Relaxed structures: CdZnSSe

Films of CdZnSSe with (11-20) faces were cut to different thicknesses. Each has the bulk's composition, and bare surfaces. Indices refer to the conventional cell of the ordered crystal (P3m1). The in-plane lattice was held at the bulk's, and all atoms relaxed.

The (11-20) surface of CdZnSSe (P3m1), 4.1 Å film, relaxed in PBE (VASP):
8
Lattice="7.1356 0 0 0 6.759 0 0 0 15.0599" pbc="T T F"
S 1.216 4.471 6.319
Se 3.549 0.85 6.363
Cd 3.242 3.303 7.185
Zn 1.508 6.573 7.156
Cd 6.81 3.303 7.875
Zn 5.076 6.573 7.903
Se 7.116 0.85 8.697
S 4.783 4.471 8.741

The (11-20) surface of CdZnSSe (P3m1), 6.2 Å film, relaxed in PBE (VASP):
12
Lattice="7.1356 0 0 0 6.759 0 0 0 17.1198" pbc="T T F"
Se 3.708 0.75 6.389
S 1.063 4.416 6.352
Cd 3.198 3.25 6.827
Zn 1.573 6.545 6.946
Zn 4.706 0.045 8.56
Se 0.025 0.853 8.56
Cd 0.02 3.609 8.56
S 4.706 4.401 8.56
Zn 1.573 6.545 10.174
Cd 3.198 3.25 10.293
Se 3.708 0.75 10.731
S 1.063 4.416 10.768

The (11-20) surface of CdZnSSe (P3m1), 8.2 Å film, relaxed in PBE (VASP):
16
Lattice="7.1356 0 0 0 6.759 0 0 0 19.1796" pbc="T T F"
S 1.111 4.406 6.301
Se 3.67 0.743 6.387
Cd 3.198 3.224 6.945
Zn 1.572 6.507 7.026
Cd 7.129 3.533 8.394
Zn 4.744 0.01 8.474
Se 0.016 0.82 8.594
S 4.724 4.391 8.603
Se 3.584 0.82 10.586
S 1.156 4.391 10.577
Zn 1.176 0.01 10.705
Cd 3.562 3.533 10.786
Cd 6.765 3.224 12.235
Zn 5.139 6.507 12.154
Se 0.102 0.743 12.793
S 4.679 4.406 12.879
